Orthorhombic HfTiN2 from first principles

HfTiN2 was derived from HfMoN2 (Pmma; itself made from HfN by substitution) by replacing Mo by Ti.

The geometry is from r2SCAN (our DFT code, 500 eV cutoff) under symmetry constraints. Values from PBEsol (our DFT code) follow a separate relaxation.

Computing times, on virtual CPUs of a shared AMD EPYC server
Method | k-points | One run
r2SCAN (our DFT code) | 7×12×7 | 65 s on 1 CPU
PBEsol (our DFT code) | 7×12×7 | 31 s on 1 CPU
mBEEF (VASP) | 7×12×7 | not given
r2SCAN+SOC (our DFT code) | 7×12×7 | 86 s on 2 CPUs
HSE06 (our DFT code) | 6×10×6 | 72 s on 4 CPUs
PBEsol+DMFT (w2dynamics) | 12×6×6 | not given
One run is the wall time to compute the 8-atom cell from scratch, at fixed geometry with those k-points, plus any analysis of its bands, orbitals and charges, which differs between methods. DMFT's k-points and times are for primitive cells, which can have fewer atoms, and one run covers its bands and all the iterations of its loop.

The resistivity is only the part that phonons cause in a perfect, ordered crystal, by the Boltzmann equation with harmonic phonons and no thermal expansion. In tests, half of 74 compounds measured 1.1 to 2 times r2SCAN's value, or 1.2 to 2.1 times PBEsol's, in part from their defects. A quarter measured more, carbides often several times as much, and a few about a third less than was computed. Spin-orbit coupling is left out, and can matter with Hf: in tests with Ta, W, Re, Ir and Pt, leaving it out put the resistivity 4 to 36% low. The mean over directions is the inverse of the mean conductivity, and is near a polycrystal's value.

data_HfTiN2
_symmetry_space_group_name_H-M 'Pmma'
_symmetry_Int_Tables_number 51
_cell_length_a 5.297
_cell_length_b 3.049
_cell_length_c 5.277
_cell_angle_alpha 90
_cell_angle_beta 90
_cell_angle_gamma 90
loop_
_atom_site_label
_atom_site_fract_x
_atom_site_fract_y
_atom_site_fract_z
N1 0 0.5 0
N2 0 0 0.5
Ti1 0.75 0 0.1631
Hf1 0.25 0.5 0.331

Method | Formation energy (eV/atom) | Volume per atom (Å³) | Resistivity from phonons at 300 K (mean over directions), in μΩ cm | Bulk modulus (GPa)
r2SCAN | −1.812 | 10.65 | 28.1 | n/a
PBEsol | −1.796 | 10.46 | 21.6 | 280

It has no band gap in r2SCAN, and the states at the Fermi level are mainly Ti d and Hf d. It has none in HSE06 either. Dynamical mean-field theory (PBEsol+DMFT in w2dynamics; U = 4.6 eV and J = 0.57 eV on Ti d; a static U of 6 eV on N p) describes the paramagnet at 600 K. Such results depend on U and J, and some true Mott insulators stay metals. The paramagnet is a Fermi liquid. It has a mass enhancement of 1.1 and no large unscreened d moment.

At 0 K, r2SCAN finds no imaginary vibration in a supercell of 128 atoms.